Relaxed structures: SrLa2Hg3

Shear strain was applied to SrLa2Hg3 between [100] and [001]. The strain is the decrease of the right angle between them, in hundredths of a radian. Only the atoms relaxed in the strained cells.

SrLa2Hg3 (P4/mmm), relaxed in PBEsol+D3(BJ) (VASP):
{"group": "P4/mmm", "cell": {"a": 3.787, "c": 11.51}, "sites": [["Hg", "1d", 0.5, 0.5, 0.5], ["Hg", "2h", 0.5, 0.5, 0.1747], ["La", "2g", 0, 0, 0.336], ["Sr", "1a", 0, 0, 0]]}

SrLa2Hg3 (P4/mmm), relaxed in vdW-DF3-opt1 (Quantum ESPRESSO):
{"group": "P4/mmm", "cell": {"a": 3.865, "c": 11.687}, "sites": [["Hg", "1d", 0.5, 0.5, 0.5], ["Hg", "2h", 0.5, 0.5, 0.1756], ["La", "2g", 0, 0, 0.3364], ["Sr", "1a", 0, 0, 0]]}

SrLa2Hg3 (P4/mmm), relaxed in r2SCAN+SOC (our DFT code):
{"group": "P4/mmm", "cell": {"a": 3.908, "c": 11.762}, "sites": [["Hg", "1d", 0.5, 0.5, 0.5], ["Hg", "2h", 0.5, 0.5, 0.1787], ["La", "2g", 0, 0, 0.3368], ["Sr", "1a", 0, 0, 0]]}

SrLa2Hg3 (P4/mmm), relaxed in vdW-DF2 (SIESTA):
{"group": "P4/mmm", "cell": {"a": 3.981, "c": 11.871}, "sites": [["Hg", "1d", 0.5, 0.5, 0.5], ["Hg", "2h", 0.5, 0.5, 0.1675], ["La", "2g", 0, 0, 0.3335], ["Sr", "1a", 0, 0, 0]]}

SrLa2Hg3 (P4/mmm), +1.5% shear strain between [100] and [001], relaxed in r2SCAN (our DFT code):
{"group": "P2/m", "cell": {"a": 3.923, "b": 3.923, "c": 11.8, "beta": 90.86}, "sites": [["Hg", "1h", 0.5, 0.5, 0.5], ["Hg", "2n", 0.4973, 0.5, 0.1788], ["La", "2m", 0.0007, 0, 0.6628], ["Sr", "1a", 0, 0, 0]]}

SrLa2Hg3 (P4/mmm), +1.5% shear strain between [100] and [001], relaxed in PBEsol (our DFT code):
{"group": "P2/m", "cell": {"a": 3.861, "b": 3.861, "c": 11.672, "beta": 90.86}, "sites": [["Hg", "1h", 0.5, 0.5, 0.5], ["Hg", "2n", 0.4979, 0.5, 0.1782], ["La", "2m", 0.0003, 0, 0.6628], ["Sr", "1a", 0, 0, 0]]}

SrLa2Hg3 (P4/mmm), +1.5% shear strain between [100] and [001], relaxed in PBEsol+D3(BJ) (VASP):
{"group": "P2/m", "cell": {"a": 3.787, "b": 3.787, "c": 11.511, "beta": 90.86}, "sites": [["Hg", "1h", 0.5, 0.5, 0.5], ["Hg", "2n", 0.4989, 0.5, 0.1747], ["La", "2m", 0.0002, 0, 0.336], ["Sr", "1a", 0, 0, 0]]}

SrLa2Hg3 (P4/mmm), +1.5% shear strain between [100] and [001], relaxed in vdW-DF3-opt1 (Quantum ESPRESSO):
{"group": "P2/m", "cell": {"a": 3.865, "b": 3.865, "c": 11.688, "beta": 90.86}, "sites": [["Hg", "1h", 0.5, 0.5, 0.5], ["Hg", "2n", 0.4984, 0.5, 0.1756], ["La", "2m", 0, 0, 0.3364], ["Sr", "1a", 0, 0, 0]]}

SrLa2Hg3 (P4/mmm), +1.5% shear strain between [100] and [001], relaxed in r2SCAN+SOC (our DFT code):
{"group": "P2/m", "cell": {"a": 3.908, "b": 3.908, "c": 11.763, "beta": 90.86}, "sites": [["Hg", "1h", 0.5, 0.5, 0.5], ["Hg", "2n", 0.4975, 0.5, 0.1787], ["La", "2m", 0.0006, 0, 0.6632], ["Sr", "1a", 0, 0, 0]]}

SrLa2Hg3 (P4/mmm), +1.5% shear strain between [100] and [001], relaxed in HSE06 (our DFT code):
{"group": "P2/m", "cell": {"a": 3.948, "b": 3.948, "c": 11.839, "beta": 90.86}, "sites": [["Hg", "1h", 0.5, 0.5, 0.5], ["Hg", "2n", 0.4964, 0.5, 0.1816], ["La", "2m", 0.0017, 0, 0.664], ["Sr", "1a", 0, 0, 0]]}

SrLa2Hg3 (P4/mmm), +1.5% shear strain between [100] and [001], relaxed in vdW-DF2 (SIESTA):
{"group": "P2/m", "cell": {"a": 3.981, "b": 3.98, "c": 11.872, "beta": 90.86}, "sites": [["Hg", "1h", 0.5, 0.5, 0.5], ["Hg", "2n", 0.4996, 0.5, 0.8324], ["La", "2m", 0.0012, 0, 0.3335], ["Sr", "1a", 0, 0, 0]]}

SrLa2Hg3 (P4/mmm), +3% shear strain between [100] and [001], relaxed in r2SCAN (our DFT code):
{"group": "P2/m", "cell": {"a": 3.924, "b": 3.923, "c": 11.801, "beta": 91.72}, "sites": [["Hg", "1h", 0.5, 0.5, 0.5], ["Hg", "2n", 0.4946, 0.5, 0.1789], ["La", "2m", 0.0014, 0, 0.6628], ["Sr", "1a", 0, 0, 0]]}

SrLa2Hg3 (P4/mmm), +3% shear strain between [100] and [001], relaxed in PBEsol (our DFT code):
{"group": "P2/m", "cell": {"a": 3.862, "b": 3.861, "c": 11.673, "beta": 91.72}, "sites": [["Hg", "1h", 0.5, 0.5, 0.5], ["Hg", "2n", 0.496, 0.5, 0.1782], ["La", "2m", 0.0005, 0, 0.6628], ["Sr", "1a", 0, 0, 0]]}

SrLa2Hg3 (P4/mmm), +3% shear strain between [100] and [001], relaxed in PBEsol+D3(BJ) (VASP):
{"group": "P2/m", "cell": {"a": 3.788, "b": 3.787, "c": 11.512, "beta": 91.72}, "sites": [["Hg", "1h", 0.5, 0.5, 0.5], ["Hg", "2n", 0.4977, 0.5, 0.1748], ["La", "2m", 0.0004, 0, 0.336], ["Sr", "1a", 0, 0, 0]]}

SrLa2Hg3 (P4/mmm), +3% shear strain between [100] and [001], relaxed in vdW-DF3-opt1 (Quantum ESPRESSO):
{"group": "P2/m", "cell": {"a": 3.866, "b": 3.865, "c": 11.689, "beta": 91.72}, "sites": [["Hg", "1h", 0.5, 0.5, 0.5], ["Hg", "2n", 0.4968, 0.5, 0.1757], ["La", "2m", 0, 0, 0.3364], ["Sr", "1a", 0, 0, 0]]}

SrLa2Hg3 (P4/mmm), +3% shear strain between [100] and [001], relaxed in r2SCAN+SOC (our DFT code):
{"group": "P2/m", "cell": {"a": 3.909, "b": 3.908, "c": 11.764, "beta": 91.72}, "sites": [["Hg", "1h", 0.5, 0.5, 0.5], ["Hg", "2n", 0.495, 0.5, 0.1788], ["La", "2m", 0.0011, 0, 0.6632], ["Sr", "1a", 0, 0, 0]]}

SrLa2Hg3 (P4/mmm), +3% shear strain between [100] and [001], relaxed in HSE06 (our DFT code):
{"group": "P2/m", "cell": {"a": 3.948, "b": 3.948, "c": 11.84, "beta": 91.72}, "sites": [["Hg", "1h", 0.5, 0.5, 0.5], ["Hg", "2n", 0.4928, 0.5, 0.1817], ["La", "2m", 0.0035, 0, 0.664], ["Sr", "1a", 0, 0, 0]]}

SrLa2Hg3 (P4/mmm), +3% shear strain between [100] and [001], relaxed in vdW-DF2 (SIESTA):
{"group": "P2/m", "cell": {"a": 3.981, "b": 3.98, "c": 11.873, "beta": 91.72}, "sites": [["Hg", "1h", 0.5, 0.5, 0.5], ["Hg", "2n", 0.4979, 0.5, 0.8324], ["La", "2m", 0.0032, 0, 0.3333], ["Sr", "1a", 0, 0, 0]]}

SrLa2Hg3 (P4/mmm), +4.5% shear strain between [100] and [001], relaxed in r2SCAN (our DFT code):
{"group": "P2/m", "cell": {"a": 3.924, "b": 3.923, "c": 11.802, "beta": 92.58}, "sites": [["Hg", "1h", 0.5, 0.5, 0.5], ["Hg", "2n", 0.492, 0.5, 0.179], ["La", "2m", 0.0021, 0, 0.6628], ["Sr", "1a", 0, 0, 0]]}

SrLa2Hg3 (P4/mmm), +4.5% shear strain between [100] and [001], relaxed in PBEsol (our DFT code):
{"group": "P2/m", "cell": {"a": 3.862, "b": 3.861, "c": 11.675, "beta": 92.58}, "sites": [["Hg", "1h", 0.5, 0.5, 0.5], ["Hg", "2n", 0.494, 0.5, 0.1783], ["La", "2m", 0.0007, 0, 0.6627], ["Sr", "1a", 0, 0, 0]]}

SrLa2Hg3 (P4/mmm), +4.5% shear strain between [100] and [001], relaxed in PBEsol+D3(BJ) (VASP):
{"group": "P2/m", "cell": {"a": 3.788, "b": 3.787, "c": 11.514, "beta": 92.58}, "sites": [["Hg", "1h", 0.5, 0.5, 0.5], ["Hg", "2n", 0.4965, 0.5, 0.1748], ["La", "2m", 0.0007, 0, 0.336], ["Sr", "1a", 0, 0, 0]]}

SrLa2Hg3 (P4/mmm), +4.5% shear strain between [100] and [001], relaxed in vdW-DF3-opt1 (Quantum ESPRESSO):
{"group": "P2/m", "cell": {"a": 3.866, "b": 3.865, "c": 11.69, "beta": 92.58}, "sites": [["Hg", "1h", 0.5, 0.5, 0.5], ["Hg", "2n", 0.4952, 0.5, 0.1757], ["La", "2m", 0, 0, 0.3365], ["Sr", "1a", 0, 0, 0]]}

SrLa2Hg3 (P4/mmm), +4.5% shear strain between [100] and [001], relaxed in r2SCAN+SOC (our DFT code):
{"group": "P2/m", "cell": {"a": 3.909, "b": 3.908, "c": 11.766, "beta": 92.58}, "sites": [["Hg", "1h", 0.5, 0.5, 0.5], ["Hg", "2n", 0.4926, 0.5, 0.1789], ["La", "2m", 0.0016, 0, 0.6631], ["Sr", "1a", 0, 0, 0]]}

SrLa2Hg3 (P4/mmm), +4.5% shear strain between [100] and [001], relaxed in HSE06 (our DFT code):
{"group": "P2/m", "cell": {"a": 3.949, "b": 3.948, "c": 11.842, "beta": 92.58}, "sites": [["Hg", "1h", 0.5, 0.5, 0.5], ["Hg", "2n", 0.4891, 0.5, 0.182], ["La", "2m", 0.0051, 0, 0.6639], ["Sr", "1a", 0, 0, 0]]}

SrLa2Hg3 (P4/mmm), +4.5% shear strain between [100] and [001], relaxed in vdW-DF2 (SIESTA):
{"group": "P2/m", "cell": {"a": 3.981, "b": 3.98, "c": 11.874, "beta": 92.58}, "sites": [["Hg", "1h", 0.5, 0.5, 0.5], ["Hg", "2n", 0.4964, 0.5, 0.8325], ["La", "2m", 0.004, 0, 0.3335], ["Sr", "1a", 0, 0, 0]]}
